Relaxed structures: CaZrRh6Si4

In CaZrRh6Si4, every Rh atom was replaced by Ni, Pd or Ir. Each began in the structure of CaZrRh6Si4, and the atoms and the lattice relaxed within its symmetry.

CaZrNi6Si4 (P6/mmm), held on the lattice of CaZrRh6Si4, relaxed in PBE (GPAW):
{"group": "P6/mmm", "cell": {"a": 5.485, "c": 7.373}, "sites": [["Ca", "1b", 0, 0, 0.5], ["Ni", "6i", 0, 0.5, 0.2446], ["Si", "2c", "1/3", "2/3", 0], ["Si", "2d", "1/3", "2/3", 0.5], ["Zr", "1a", 0, 0, 0]]}
